Relaxed structures: Mg3Zn5O8

One point defect at a time was put into Mg3Zn5O8: O vacancy (site 4 of 6); Mg-on-Zn antisite (site 1 of 4); Mg-on-Zn antisite (site 2 of 4). The perfect cell has 32 atoms. Its lattice was held, and the atoms relaxed.

A neutral O vacancy (site 4 of 6) in Mg3Zn5O8 (Cm), 32-atom cell, relaxed in r2SCAN:
31
Lattice="0 -6.5031 0 -5.1579 -3.2516 -5.6314 5.158 3.2516 -5.6315" pbc="T T T"
O -0.611 -4.903 -10.301
O -0.611 -1.6 -10.301
Zn -0.002 -3.252 -9.373
Zn -0.065 -6.503 -9.205
Zn -2.368 -6.503 -7.508
Mg -2.604 -3.252 -7.527
O -0.621 -3.252 -7.493
Zn 2.536 -3.252 -7.492
Mg 2.553 0 -7.522
Zn -0.064 -4.986 -6.652
Zn -0.064 -1.517 -6.652
O -3.144 -8.105 -6.587
O -3.144 -4.901 -6.587
O 1.931 -4.896 -6.57
O 1.931 -1.607 -6.57
Mg -2.61 -8.131 -4.689
Mg -2.61 -4.876 -4.689
O -0.617 -4.876 -4.73
Mg 2.552 -4.871 -4.693
O -0.617 -1.627 -4.73
Mg 2.552 -1.632 -4.693
O -3.177 -6.503 -3.754
Zn -0.006 -6.503 -3.768
O -3.224 -3.252 -3.751
Zn 0.025 -3.252 -3.759
O 1.98 0 -3.768
O 2.008 -3.252 -3.721
O -0.605 -6.503 -1.87
O -0.634 -3.252 -1.881
Zn 0.026 -4.862 -0.931
Zn 0.026 -1.641 -0.931

A neutral O vacancy (site 4 of 6) in Mg3Zn5O8 (Cm), 32-atom cell, relaxed in PBE:
31
Lattice="0 -6.581 0 -5.2355 -3.2905 -5.6991 5.2355 3.2905 -5.6991" pbc="T T T"
O -0.627 -4.958 -10.425
O -0.627 -1.623 -10.425
Zn 0.001 -3.29 -9.485
Zn -0.052 -6.581 -9.333
Zn -2.427 -6.581 -7.598
Mg -2.643 -3.29 -7.619
O -0.64 -3.291 -7.586
Zn 2.577 -3.29 -7.585
Mg 2.59 0 -7.612
O -3.195 -8.21 -6.661
O -3.195 -4.952 -6.661
Zn -0.055 -5.034 -6.724
Zn -0.055 -1.547 -6.724
O 1.965 -4.956 -6.646
O 1.965 -1.625 -6.646
O -0.633 -4.935 -4.783
O -0.633 -1.646 -4.783
Mg -2.647 -8.227 -4.744
Mg -2.647 -4.935 -4.744
Mg 2.593 -4.931 -4.748
Mg 2.593 -1.65 -4.748
O -3.227 -6.581 -3.803
O -3.263 -3.291 -3.797
Zn 0.025 -3.291 -3.801
O 2.034 -3.291 -3.775
Zn 0.002 0 -3.816
O 2.012 0 -3.813
O -0.615 -6.581 -1.895
O -0.65 -3.29 -1.902
Zn 0.026 -4.92 -0.943
Zn 0.026 -1.661 -0.943

A neutral Mg-on-Zn antisite (site 1 of 4) in Mg3Zn5O8 (Cm), 32-atom cell, relaxed in r2SCAN:
32
Lattice="0 -6.5031 0 -5.1579 -3.2516 -5.6314 5.158 3.2516 -5.6315" pbc="T T T"
O -0.621 -4.882 -10.32
O -0.621 -1.621 -10.32
Mg -0.011 -6.503 -9.392
Zn -0.004 -3.252 -9.387
Zn -2.587 -6.503 -7.493
O -0.591 -6.503 -7.512
Mg -2.615 -3.252 -7.52
O -0.637 -3.252 -7.511
Zn 2.565 -3.252 -7.507
Mg 2.549 0 -7.531
O -3.178 -8.135 -6.561
O -3.178 -4.872 -6.561
Zn -0.003 -4.866 -6.57
O 1.979 -4.884 -6.571
Zn -0.003 -1.637 -6.57
O 1.979 -1.619 -6.571
Mg -2.592 -8.131 -4.684
Mg -2.592 -4.876 -4.684
O -0.613 -4.871 -4.689
Mg 2.558 -4.881 -4.697
O -0.613 -1.632 -4.689
Mg 2.558 -1.622 -4.697
O -3.178 -6.503 -3.758
O -3.2 -3.252 -3.766
O 2.001 -3.252 -3.756
Zn 0.005 0 -3.76
O 1.982 0 -3.764
Zn 0.019 -3.252 -3.741
O -0.594 -6.503 -1.875
O -0.633 -3.252 -1.881
Zn -0.003 -4.861 -0.934
Zn -0.003 -1.642 -0.934

A neutral Mg-on-Zn antisite (site 1 of 4) in Mg3Zn5O8 (Cm), 32-atom cell, relaxed in PBE:
32
Lattice="0 -6.581 0 -5.2355 -3.2905 -5.6991 5.2355 3.2905 -5.6991" pbc="T T T"
O -0.635 -4.945 -10.441
O -0.635 -1.636 -10.441
Mg -0.005 -6.581 -9.506
Zn -0.004 -3.29 -9.501
Zn -2.625 -6.581 -7.584
O -0.601 -6.581 -7.607
Mg -2.654 -3.291 -7.612
O -0.653 -3.291 -7.601
Zn 2.602 -3.29 -7.598
Mg 2.589 0 -7.623
O -3.226 -8.235 -6.637
O -3.226 -4.927 -6.637
Zn 0 -4.925 -6.649
O 2.009 -4.947 -6.648
Zn 0 -1.656 -6.649
O 2.009 -1.634 -6.648
Mg 2.598 -4.94 -4.753
Mg 2.598 -1.641 -4.753
Mg -2.63 -8.228 -4.739
Mg -2.63 -4.934 -4.739
O -0.628 -4.93 -4.745
O -0.628 -1.651 -4.745
O -3.228 -6.581 -3.807
O -3.249 -3.29 -3.812
Zn 0.022 -3.29 -3.786
O 2.03 -3.291 -3.805
Zn 0.012 0 -3.807
O 2.015 0 -3.81
O -0.606 -6.581 -1.898
O -0.647 -3.291 -1.902
Zn 0 -4.919 -0.942
Zn 0 -1.662 -0.942

A neutral Mg-on-Zn antisite (site 2 of 4) in Mg3Zn5O8 (Cm), 32-atom cell, relaxed in r2SCAN:
32
Lattice="0 -6.5031 0 -5.1579 -3.2516 -5.6314 5.158 3.2516 -5.6315" pbc="T T T"
O -0.611 -4.877 -10.32
O -0.611 -1.626 -10.32
Zn 0.001 -3.252 -9.367
Zn 0.024 0 -9.396
Zn -2.586 -6.503 -7.519
O -0.589 -6.503 -7.513
Mg -2.621 -3.252 -7.522
O -0.643 -3.252 -7.505
Zn 2.57 -3.252 -7.504
Mg 2.54 0 -7.509
O -3.18 -8.129 -6.57
O -3.18 -4.877 -6.57
Zn -0.004 -4.866 -6.565
O 1.978 -4.879 -6.56
Zn -0.004 -1.638 -6.565
O 1.978 -1.624 -6.56
Mg -2.599 -8.117 -4.695
Mg -2.599 -4.889 -4.695
O -0.62 -4.866 -4.687
Mg 2.568 -4.869 -4.686
O -0.62 -1.637 -4.687
Mg 2.568 -1.634 -4.686
O -3.18 -6.503 -3.753
O -3.152 -3.252 -3.765
O 1.958 -3.252 -3.76
Zn 0.003 0 -3.779
O 1.986 0 -3.769
Mg -0.01 -3.252 -3.74
O -0.589 -6.503 -1.881
O -0.642 -3.252 -1.882
Zn -0.005 -4.859 -0.939
Zn -0.005 -1.645 -0.939

A neutral Mg-on-Zn antisite (site 2 of 4) in Mg3Zn5O8 (Cm), 32-atom cell, relaxed in PBE:
32
Lattice="0 -6.581 0 -5.2355 -3.2905 -5.6991 5.2355 3.2905 -5.6991" pbc="T T T"
O -0.626 -4.936 -10.444
O -0.626 -1.645 -10.444
Zn 0.004 -3.291 -9.48
Zn 0.031 0 -9.51
Zn -2.627 -6.581 -7.611
O -0.601 -6.581 -7.603
Mg -2.659 -3.291 -7.613
O -0.658 -3.291 -7.594
Zn 2.607 -3.291 -7.594
Mg 2.58 0 -7.6
O -3.228 -8.23 -6.647
O -3.228 -4.932 -6.647
Zn -0.002 -4.923 -6.641
O 2.007 -4.941 -6.637
Zn -0.002 -1.658 -6.641
O 2.007 -1.64 -6.637
Mg -2.636 -8.214 -4.752
Mg -2.636 -4.948 -4.752
O -0.633 -4.921 -4.74
Mg 2.608 -4.927 -4.741
O -0.633 -1.66 -4.74
Mg 2.608 -1.654 -4.741
O -3.229 -6.581 -3.802
O -3.196 -3.29 -3.811
Mg -0.006 -3.291 -3.784
O 1.984 -3.291 -3.81
Zn 0.008 0 -3.827
O 2.018 0 -3.814
O -0.602 -6.581 -1.905
O -0.657 -3.291 -1.908
Zn -0.002 -4.915 -0.951
Zn -0.002 -1.666 -0.951
